Orthorhombic BiYO3 from first principles

This crystal was derived from GdScO3 (Pmm2; itself made from Gd2O3 by substitution) by replacing Gd by Bi, then replacing Sc by Y.

PBE+D3(BJ): plane-wave DFT (VASP), gave the structure

Computing times, on virtual CPUs of a shared server
Method | k-points | One run
PBE+D3(BJ) (VASP) | 8×7×5 | 85 s on 1 CPU
One run is the wall time to compute the 5-atom cell from scratch, at fixed geometry with those k-points, plus any analysis of its bands, orbitals and charges, which differs between methods.

A machine-learned potential finds that this structure, once disturbed, distorts and gains at least 77 meV per atom. Spin-orbit coupling is left out of the properties listed below, though the crystal holds Bi.

The crystal is orthorhombic (Pmm2). Its primitive cell in POSCAR format:
BiYO3
1.0
3.5679 0 0
0 4.0578 0
0 0 5.7215
O Y Bi
3 1 1
Direct
0 0 0.0315
0.5 0.5 0.9548
0 0 0.5376
0.5 0 0.7718
0 0.5 0.2044

Y has 6 O at 2.23 to 2.32 Å; Bi has 6 O at 2.26 to 2.78 Å.

At 0 K, PBE+D3(BJ) finds it unstable, with imaginary vibration at the zone centre (down to 90i cm⁻¹).

Property | PBE+D3(BJ)
Band gap (eV) | 1.34
Formation energy (eV/atom) | −2.316
Volume per atom (Å³) | 16.57
Harmonic-mean hole mass (m_e) | 1.18
Highest TO phonon at Γ (cm⁻¹) | 529

In PBE+D3(BJ) the gap is indirect; the valence edge is mainly O p; the conduction edge is mainly Bi p and O p.

A sample of this composition has been made, with a cell that fits Fm-3m (Jenderka et al., 2016).